Relaxed structures: SrCaI4

Biaxial strain was applied to SrCaI4 in the (100) plane. Positive strain is tensile. Indices refer to the conventional cell of the ordered crystal (P2/m). On the hexagonal axes of the simpler crystal in which Ca and Sr aren't told apart, (100) is of the type {0001}. The atoms and the rest of the lattice relaxed, so that the only stress is the imposed one.

SrCaI4 (P2/m), relaxed in rev-vdW-DF2 (CP2K):
{"group": "P2/m", "cell": {"a": 7.002, "b": 4.6, "c": 8.009, "beta": 90.19}, "sites": [["Ca", "1f", 0, 0.5, 0.5], ["I", "2m", 0.2533, 0, 0.3453], ["I", "2n", 0.2625, 0.5, 0.8208], ["Sr", "1a", 0, 0, 0]]}

SrCaI4 (P2/m), -2% biaxial strain in the (100) plane, relaxed in HSE06+D3 (VASP):
{"group": "P2/m", "cell": {"a": 7.263, "b": 4.555, "c": 7.921, "beta": 90.18}, "sites": [["Ca", "1f", 0, 0.5, 0.5], ["I", "2m", 0.2459, 0, 0.3447], ["I", "2n", 0.2537, 0.5, 0.8217], ["Sr", "1a", 0, 0, 0]]}

SrCaI4 (P2/m), -2% biaxial strain in the (100) plane, relaxed in rVV10 (our DFT code):
{"group": "P2/m", "cell": {"a": 7.016, "b": 4.513, "c": 7.858, "beta": 90.2}, "sites": [["Ca", "1f", 0, 0.5, 0.5], ["I", "2m", 0.2602, 0, 0.3449], ["I", "2n", 0.27, 0.5, 0.8215], ["Sr", "1a", 0, 0, 0]]}

SrCaI4 (P2/m), -2% biaxial strain in the (100) plane, relaxed in r2SCAN+D3(BJ) (our DFT code):
{"group": "P2/m", "cell": {"a": 7.116, "b": 4.513, "c": 7.857, "beta": 90.19}, "sites": [["Ca", "1f", 0, 0.5, 0.5], ["I", "2m", 0.253, 0, 0.3449], ["I", "2n", 0.2618, 0.5, 0.8213], ["Sr", "1a", 0, 0, 0]]}

SrCaI4 (P2/m), -2% biaxial strain in the (100) plane, relaxed in rev-vdW-DF2 (CP2K):
{"group": "P2/m", "cell": {"a": 7.113, "b": 4.508, "c": 7.849, "beta": 90.2}, "sites": [["Ca", "1f", 0, 0.5, 0.5], ["I", "2m", 0.2555, 0, 0.3453], ["I", "2n", 0.2649, 0.5, 0.821], ["Sr", "1a", 0, 0, 0]]}

SrCaI4 (P2/m), -1% biaxial strain in the (100) plane, relaxed in HSE06+D3 (VASP):
{"group": "P2/m", "cell": {"a": 7.204, "b": 4.602, "c": 8.001, "beta": 90.17}, "sites": [["Ca", "1f", 0, 0.5, 0.5], ["I", "2m", 0.2448, 0, 0.3447], ["I", "2n", 0.2524, 0.5, 0.8217], ["Sr", "1a", 0, 0, 0]]}

SrCaI4 (P2/m), -1% biaxial strain in the (100) plane, relaxed in rVV10 (our DFT code):
{"group": "P2/m", "cell": {"a": 6.955, "b": 4.559, "c": 7.938, "beta": 90.2}, "sites": [["Ca", "1f", 0, 0.5, 0.5], ["I", "2m", 0.2593, 0, 0.345], ["I", "2n", 0.2689, 0.5, 0.8214], ["Sr", "1a", 0, 0, 0]]}

SrCaI4 (P2/m), -1% biaxial strain in the (100) plane, relaxed in r2SCAN+D3(BJ) (our DFT code):
{"group": "P2/m", "cell": {"a": 7.061, "b": 4.559, "c": 7.937, "beta": 90.19}, "sites": [["Ca", "1f", 0, 0.5, 0.5], ["I", "2m", 0.2519, 0, 0.345], ["I", "2n", 0.2605, 0.5, 0.8212], ["Sr", "1a", 0, 0, 0]]}

SrCaI4 (P2/m), -1% biaxial strain in the (100) plane, relaxed in rev-vdW-DF2 (CP2K):
{"group": "P2/m", "cell": {"a": 7.059, "b": 4.554, "c": 7.929, "beta": 90.22}, "sites": [["Ca", "1f", 0, 0.5, 0.5], ["I", "2m", 0.2544, 0, 0.3454], ["I", "2n", 0.2637, 0.5, 0.821], ["Sr", "1a", 0, 0, 0]]}

SrCaI4 (P2/m), +1% biaxial strain in the (100) plane, relaxed in HSE06+D3 (VASP):
{"group": "P2/m", "cell": {"a": 7.081, "b": 4.695, "c": 8.163, "beta": 90.19}, "sites": [["Ca", "1f", 0, 0.5, 0.5], ["I", "2m", 0.2427, 0, 0.3446], ["I", "2n", 0.2498, 0.5, 0.8218], ["Sr", "1a", 0, 0, 0]]}

SrCaI4 (P2/m), +1% biaxial strain in the (100) plane, relaxed in rVV10 (our DFT code):
{"group": "P2/m", "cell": {"a": 6.829, "b": 4.651, "c": 8.099, "beta": 90.21}, "sites": [["Ca", "1f", 0, 0.5, 0.5], ["I", "2m", 0.2573, 0, 0.345], ["I", "2n", 0.2668, 0.5, 0.8213], ["Sr", "1a", 0, 0, 0]]}

SrCaI4 (P2/m), +1% biaxial strain in the (100) plane, relaxed in r2SCAN+D3(BJ) (our DFT code):
{"group": "P2/m", "cell": {"a": 6.946, "b": 4.651, "c": 8.097, "beta": 90.2}, "sites": [["Ca", "1f", 0, 0.5, 0.5], ["I", "2m", 0.2497, 0, 0.345], ["I", "2n", 0.2579, 0.5, 0.8211], ["Sr", "1a", 0, 0, 0]]}

SrCaI4 (P2/m), +1% biaxial strain in the (100) plane, relaxed in rev-vdW-DF2 (CP2K):
{"group": "P2/m", "cell": {"a": 6.943, "b": 4.646, "c": 8.09, "beta": 90.21}, "sites": [["Ca", "1f", 0, 0.5, 0.5], ["I", "2m", 0.2523, 0, 0.3454], ["I", "2n", 0.2613, 0.5, 0.8208], ["Sr", "1a", 0, 0, 0]]}

SrCaI4 (P2/m), +2% biaxial strain in the (100) plane, relaxed in HSE06+D3 (VASP):
{"group": "P2/m", "cell": {"a": 7.019, "b": 4.741, "c": 8.244, "beta": 90.19}, "sites": [["Ca", "1f", 0, 0.5, 0.5], ["I", "2m", 0.2416, 0, 0.3445], ["I", "2n", 0.2484, 0.5, 0.8218], ["Sr", "1a", 0, 0, 0]]}

SrCaI4 (P2/m), +2% biaxial strain in the (100) plane, relaxed in rVV10 (our DFT code):
{"group": "P2/m", "cell": {"a": 6.764, "b": 4.697, "c": 8.179, "beta": 90.21}, "sites": [["Ca", "1f", 0, 0.5, 0.5], ["I", "2m", 0.2563, 0, 0.345], ["I", "2n", 0.2657, 0.5, 0.8213], ["Sr", "1a", 0, 0, 0]]}

SrCaI4 (P2/m), +2% biaxial strain in the (100) plane, relaxed in r2SCAN+D3(BJ) (our DFT code):
{"group": "P2/m", "cell": {"a": 6.887, "b": 4.697, "c": 8.177, "beta": 90.2}, "sites": [["Ca", "1f", 0, 0.5, 0.5], ["I", "2m", 0.2486, 0, 0.345], ["I", "2n", 0.2565, 0.5, 0.8212], ["Sr", "1a", 0, 0, 0]]}

SrCaI4 (P2/m), +2% biaxial strain in the (100) plane, relaxed in rev-vdW-DF2 (CP2K):
{"group": "P2/m", "cell": {"a": 6.884, "b": 4.692, "c": 8.17, "beta": 90.21}, "sites": [["Ca", "1f", 0, 0.5, 0.5], ["I", "2m", 0.2513, 0, 0.3454], ["I", "2n", 0.2601, 0.5, 0.8208], ["Sr", "1a", 0, 0, 0]]}

SrCaI4 (P2/m), +2% biaxial strain in the (100) plane, other dimensions held, relaxed in HSE06+D3 (VASP):
{"group": "P2/m", "cell": {"a": 7.144, "b": 4.741, "c": 8.244, "beta": 90.19}, "sites": [["Ca", "1f", 0, 0.5, 0.5], ["I", "2m", 0.2382, 0, 0.3446], ["I", "2n", 0.2448, 0.5, 0.8218], ["Sr", "1a", 0, 0, 0]]}

SrCaI4 (P2/m), +2% biaxial strain in the (100) plane, other dimensions held, relaxed in rVV10 (our DFT code):
{"group": "P2/m", "cell": {"a": 6.892, "b": 4.697, "c": 8.179, "beta": 90.21}, "sites": [["Ca", "1f", 0, 0.5, 0.5], ["I", "2m", 0.2535, 0, 0.3451], ["I", "2n", 0.2622, 0.5, 0.8212], ["Sr", "1a", 0, 0, 0]]}

SrCaI4 (P2/m), +2% biaxial strain in the (100) plane, other dimensions held, relaxed in r2SCAN+D3(BJ) (our DFT code):
{"group": "P2/m", "cell": {"a": 7.006, "b": 4.697, "c": 8.177, "beta": 90.2}, "sites": [["Ca", "1f", 0, 0.5, 0.5], ["I", "2m", 0.2456, 0, 0.3451], ["I", "2n", 0.2531, 0.5, 0.8211], ["Sr", "1a", 0, 0, 0]]}

SrCaI4 (P2/m), +2% biaxial strain in the (100) plane, other dimensions held, relaxed in rev-vdW-DF2 (CP2K):
{"group": "P2/m", "cell": {"a": 7.003, "b": 4.692, "c": 8.17, "beta": 90.21}, "sites": [["Ca", "1f", 0, 0.5, 0.5], ["I", "2m", 0.2484, 0, 0.3455], ["I", "2n", 0.2567, 0.5, 0.8208], ["Sr", "1a", 0, 0, 0]]}
